Hexagonal Sc6IrAs2 from first principles

The starting structure is a calculated one from the Alexandria database (agm002313830).

Method
The geometry is from r2SCAN (our DFT code, 500 eV cutoff) under symmetry constraints. Single-point runs followed with the hybrid HSE06 (our DFT code). Values from PBEsol (our DFT code) and the machine-learned potential PET-MAD-S 1.6 follow a separate relaxation.

Computing times, on virtual CPUs of a shared AMD EPYC server
Method | k-points | One run
r2SCAN (our DFT code) | 5×5×8 | 61 s on 1 CPU
r2SCAN (VASP) | 5×5×8 | not given
PBEsol (our DFT code) | 5×5×8 | 26 s on 1 CPU
r2SCAN+D3(BJ)-ATM+SOC (our DFT code) | 5×5×8 | 1.9 min on 1 CPU
HSE06 (our DFT code) | 5×5×8 | 80 s on 6 CPUs
HSE12s (our DFT code) | 5×5×8 | 60 s on 6 CPUs
PET-MAD-S 1.6 | n/a | under 1 s on 1 CPU
One run is the wall time to compute the 9-atom cell from scratch, at fixed geometry with those k-points, plus any analysis of its bands, orbitals and charges, which differs between methods.

HSE06 tends to make a metal's bands too wide and its moments too large, so a GGA is often nearer to measurement. The density of states is a broadened average over interpolated bands, and can be 20% or more from the value at the Fermi level itself.

Structure
{"space_group": "P-62m (No. 189)", "abc_angstrom": [7.355, 7.355, 3.884], "angles": [90, 90, 120], "sites": [["Sc", "3f", 0, 0.6001, 0], ["Sc", "3g", 0, 0.2505, 0.5], ["As", "2d", 0.3333, 0.6667, 0.5], ["Ir", "1a", 0, 0, 0]]}

Properties
Formation energy (eV/atom): r2SCAN gives −1.025, PBEsol gives −0.933, PET-MAD-S 1.6 gives −1.021
Volume per atom (Å³): r2SCAN gives 20.21, PBEsol gives 19.57, PET-MAD-S 1.6 gives 20.07
Bulk modulus (GPa): PBEsol gives 94, PET-MAD-S 1.6 gives 83
Density of states at E_F (states/eV per atom): r2SCAN gives 1.17, HSE06 gives 0.81, PBEsol gives 1.26
Shear modulus (GPa): PBEsol gives 45, PET-MAD-S 1.6 gives 41
Debye temperature from elasticity (K): PBEsol gives 345, PET-MAD-S 1.6 gives 329
Highest phonon at Γ (cm⁻¹): PBEsol gives 292, PET-MAD-S 1.6 gives 285

It has no band gap in r2SCAN, and the states at the Fermi level are mainly Sc d. It has none in HSE06 or HSE12s either.

Stability
At 0 K, PBEsol finds no imaginary vibration at the zone centre.